Relaxed structures: Ag2In

Films of Ag2In with (010) faces were cut to different thicknesses. Each has the bulk's composition, and bare surfaces. The in-plane lattice was held at the bulk's, and all atoms relaxed.

Ag2In (Pnma), relaxed in r2SCAN:
{"group": "Pnma", "cell": {"a": 6.007, "b": 4.245, "c": 8.878}, "sites": [["Ag", "4c", 0.1154, 0.25, 0.7547], ["Ag", "4c", 0.1281, 0.25, 0.4194], ["In", "4c", 0.1425, 0.25, 0.0904]]}

Ag2In (Pnma), relaxed in PBEsol:
{"group": "Pnma", "cell": {"a": 5.928, "b": 4.208, "c": 8.776}, "sites": [["Ag", "4c", 0.114, 0.25, 0.755], ["Ag", "4c", 0.1303, 0.25, 0.4202], ["In", "4c", 0.1434, 0.25, 0.0914]]}

The (010) surface of Ag2In (Pnma), 4.2 Å film, relaxed in r2SCAN:
12
Lattice="8.8771 0 0 0 6.0073 0 0 0 15.1039" pbc="T T F"
In 0.002 1.502 5.974
In 4.437 4.505 5.974
Ag 4.438 1.502 6.31
Ag 0.001 4.505 6.31
Ag 2.219 0 7.553
Ag 6.658 0 7.551
Ag 2.219 3.004 7.553
Ag 6.658 3.004 7.551
Ag -0.001 1.502 8.794
Ag 4.439 4.505 8.794
In 4.44 1.502 9.13
In 8.875 4.505 9.13

The (010) surface of Ag2In (Pnma), 4.2 Å film, relaxed in PBEsol:
12
Lattice="8.777 0 0 0 5.9267 0 0 0 15.1039" pbc="T T F"
In 0.003 1.482 6.038
In 4.386 4.445 6.038
Ag 4.386 1.482 6.27
Ag 0.002 4.445 6.27
Ag 6.583 0 7.549
Ag 6.583 2.963 7.549
Ag 2.194 0 7.555
Ag 2.194 2.963 7.555
Ag 8.775 1.482 8.834
Ag 4.391 4.445 8.834
In 4.391 1.482 9.066
In 8.774 4.445 9.066

The (010) surface of Ag2In (Pnma), 6.3 Å film, relaxed in r2SCAN:
18
Lattice="8.8771 0 0 0 6.0073 0 0 0 17.2077" pbc="T T F"
In 0.75 0.844 6.348
In 3.689 3.848 6.348
Ag 6.678 0.689 6.637
Ag 3.69 0.775 6.594
Ag 6.637 3.693 6.637
Ag 0.749 3.779 6.594
In 5.162 2.168 8.604
Ag 8.211 2.207 8.604
Ag 2.242 2.341 8.604
Ag 5.105 5.211 8.604
In 8.154 5.172 8.604
Ag 2.196 5.345 8.604
Ag 6.678 0.689 10.571
Ag 3.69 0.775 10.613
Ag 6.637 3.693 10.571
Ag 0.749 3.779 10.613
In 0.75 0.844 10.86
In 3.689 3.848 10.86

The (010) surface of Ag2In (Pnma), 6.3 Å film, relaxed in PBEsol:
18
Lattice="8.777 0 0 0 5.9267 0 0 0 17.2077" pbc="T T F"
In 0.755 0.834 6.351
In 3.634 3.797 6.351
Ag 6.605 0.67 6.63
Ag 3.663 0.774 6.611
Ag 6.56 3.634 6.63
Ag 0.725 3.737 6.611
In 5.128 2.139 8.604
Ag 8.118 2.166 8.604
Ag 2.223 2.321 8.604
Ag 5.048 5.129 8.604
In 8.037 5.102 8.604
Ag 2.165 5.284 8.604
Ag 6.605 0.67 10.578
Ag 3.663 0.774 10.597
Ag 6.56 3.634 10.578
Ag 0.725 3.737 10.597
In 0.755 0.834 10.856
In 3.634 3.797 10.856

The (010) surface of Ag2In (Pnma), 8.4 Å film, relaxed in r2SCAN:
24
Lattice="8.8771 0 0 0 6.0073 0 0 0 19.3116" pbc="T T F"
In 0.759 0.762 6.219
In 3.679 3.765 6.219
Ag 6.71 0.679 6.583
Ag 3.689 0.755 6.583
Ag 6.606 3.682 6.583
Ag 0.75 3.759 6.583
In 5.22 2.149 8.618
Ag 8.197 2.206 8.573
Ag 2.24 2.306 8.597
Ag 5.118 5.209 8.573
In 8.096 5.152 8.618
Ag 2.199 5.31 8.597
Ag 6.678 0.697 10.714
Ag 3.759 0.798 10.738
In 0.781 0.855 10.693
Ag 6.638 3.701 10.714
Ag 0.68 3.802 10.738
In 3.657 3.859 10.693
Ag 8.128 2.248 12.728
Ag 2.271 2.325 12.729
Ag 2.167 5.329 12.729
Ag 5.188 5.252 12.728
In 5.198 2.242 13.093
In 8.118 5.246 13.093

The (010) surface of Ag2In (Pnma), 8.4 Å film, relaxed in PBEsol:
24
Lattice="8.777 0 0 0 5.9267 0 0 0 19.3116" pbc="T T F"
In 0.765 0.773 6.26
In 3.623 3.736 6.26
Ag 6.64 0.668 6.6
Ag 3.671 0.764 6.605
Ag 6.525 3.631 6.6
Ag 0.717 3.727 6.605
In 5.176 2.122 8.628
Ag 8.105 2.173 8.593
Ag 2.217 2.285 8.597
Ag 5.06 5.136 8.593
In 7.989 5.086 8.628
Ag 2.172 5.248 8.597
Ag 6.605 0.678 10.714
In 0.788 0.841 10.684
Ag 3.717 0.791 10.719
Ag 6.56 3.642 10.714
Ag 0.672 3.754 10.719
In 3.601 3.804 10.684
Ag 8.06 2.199 12.707
Ag 2.252 2.295 12.712
Ag 5.106 5.163 12.707
Ag 2.137 5.259 12.712
In 5.154 2.19 13.051
In 8.012 5.154 13.051
